Relaxed structures: MnPd3

In MnPd3, every Pd atom was replaced by Ni, Ag or Au. Each began in the structure of MnPd3, and the atoms and the lattice relaxed within its symmetry.

MnPd3 (I4/mmm), spin-polarized, not the ground state, relaxed in PBEsol:
{"group": "I4/mmm", "cell": {"a": 3.868, "c": 15.375}, "sites": [["Mn", "4e", 0, 0, 0.1241], ["Pd", "4c", 0, 0.5, 0], ["Pd", "4d", 0, 0.5, 0.25], ["Pd", "4e", 0, 0, 0.3746]]}

MnNi3 (I4/mmm), spin-polarized, relaxed in PBEsol:
{"group": "I4/mmm", "cell": {"a": 3.501, "c": 14.029}, "sites": [["Mn", "4e", 0, 0, 0.1256], ["Ni", "4c", 0, 0.5, 0], ["Ni", "4d", 0, 0.5, 0.25], ["Ni", "4e", 0, 0, 0.376]]}

MnAg3 (I4/mmm), spin-polarized, not the ground state, relaxed in r2SCAN:
{"group": "I4/mmm", "cell": {"a": 4.091, "c": 16.247}, "sites": [["Ag", "4c", 0, 0.5, 0], ["Ag", "4d", 0, 0.5, 0.25], ["Ag", "4e", 0, 0, 0.3756], ["Mn", "4e", 0, 0, 0.1258]]}

MnAu3 (I4/mmm), spin-polarized, not the ground state, relaxed in r2SCAN:
{"group": "I4/mmm", "cell": {"a": 4.085, "c": 16.335}, "sites": [["Au", "4c", 0, 0.5, 0], ["Au", "4d", 0, 0.5, 0.25], ["Au", "4e", 0, 0, 0.3765], ["Mn", "4e", 0, 0, 0.1273]]}

MnAg3 (I4/mmm), held on the lattice of MnPd3, spin-polarized, relaxed in PBEsol:
{"group": "I4/mmm", "cell": {"a": 3.868, "c": 15.375}, "sites": [["Ag", "4c", 0, 0.5, 0], ["Ag", "4d", 0, 0.5, 0.25], ["Ag", "4e", 0, 0, 0.3756], ["Mn", "4e", 0, 0, 0.1263]]}

MnAg3 (I4/mmm), held on the lattice of MnPd3, spin-polarized, relaxed in r2SCAN:
{"group": "I4/mmm", "cell": {"a": 3.918, "c": 15.55}, "sites": [["Ag", "4c", 0, 0.5, 0], ["Ag", "4d", 0, 0.5, 0.25], ["Ag", "4e", 0, 0, 0.3756], ["Mn", "4e", 0, 0, 0.1259]]}
